Relaxed structures: CoS2

One point defect at a time was put into CoS2: S vacancy; Co-on-S antisite; Co vacancy. The perfect cell has 24 atoms. Its lattice was held, and the atoms relaxed.

A neutral S vacancy in CoS2 (Pa-3), 24-atom cell, spin-polarized, relaxed in r2SCAN (VASP):
{"group": "R3", "cell": {"a": 7.811, "c": 19.134}, "sites": [["Co", "3a", 0, 0, 0.0005], ["Co", "3a", 0, 0, 0.5016], ["Co", "9b", 0.0017, 0.5002, 0.4997], ["Co", "9b", 0.011, 0.5038, 0.0003], ["S", "3a", 0, 0, 0.194], ["S", "3a", 0, 0, 0.3028], ["S", "3a", 0, 0, 0.7974], ["S", "9b", 0.0163, 0.7548, 0.066], ["S", "9b", 0.0213, 0.7634, 0.5675], ["S", "9b", 0.0931, 0.4076, 0.6019], ["S", "9b", 0.0944, 0.4058, 0.102]]}

A neutral Co-on-S antisite in CoS2 (Pa-3), 24-atom cell, spin-polarized, relaxed in r2SCAN (VASP):
{"group": "R3", "cell": {"a": 7.811, "c": 19.134}, "sites": [["Co", "3a", 0, 0, 0.4999], ["Co", "3a", 0, 0, 0.6968], ["Co", "3a", 0, 0, 0.9998], ["Co", "9b", 0.0054, 0.5023, 0.9984], ["Co", "9b", 0.1672, 0.3349, 0.8335], ["S", "3a", 0, 0, 0.1938], ["S", "3a", 0, 0, 0.3026], ["S", "3a", 0, 0, 0.8105], ["S", "9b", 0.0172, 0.7551, 0.0648], ["S", "9b", 0.0209, 0.7632, 0.5663], ["S", "9b", 0.0905, 0.4049, 0.602], ["S", "9b", 0.094, 0.4059, 0.1007]]}

A neutral Co-on-S antisite in CoS2 (Pa-3), 24-atom cell, spin-polarized, relaxed in PBEsol (VASP):
{"group": "R3", "cell": {"a": 7.633, "c": 18.696}, "sites": [["Co", "3a", 0, 0, 0.0005], ["Co", "3a", 0, 0, 0.5015], ["Co", "3a", 0, 0, 0.6877], ["Co", "9b", 0.0008, 0.4997, 0.5008], ["Co", "9b", 0.0144, 0.5059, 0.9999], ["S", "3a", 0, 0, 0.1902], ["S", "3a", 0, 0, 0.3056], ["S", "3a", 0, 0, 0.8008], ["S", "9b", 0.005, 0.7458, 0.064], ["S", "9b", 0.0106, 0.7572, 0.5672], ["S", "9b", 0.0874, 0.4109, 0.6036], ["S", "9b", 0.0894, 0.4115, 0.1025]]}

A neutral Co vacancy in CoS2 (Pa-3), 24-atom cell, spin-polarized, relaxed in r2SCAN (VASP):
{"group": "R-3", "cell": {"a": 7.811, "c": 19.134}, "sites": [["Co", "3a", 0, 0, 0], ["Co", "9d", 0, 0.5, 0.5], ["Co", "9e", 0, 0.5, 0], ["S", "6c", 0, 0, 0.1961], ["S", "6c", 0, 0, 0.3064], ["S", "18f", 0.0171, 0.7503, 0.5661], ["S", "18f", 0.0273, 0.7673, 0.0656]]}
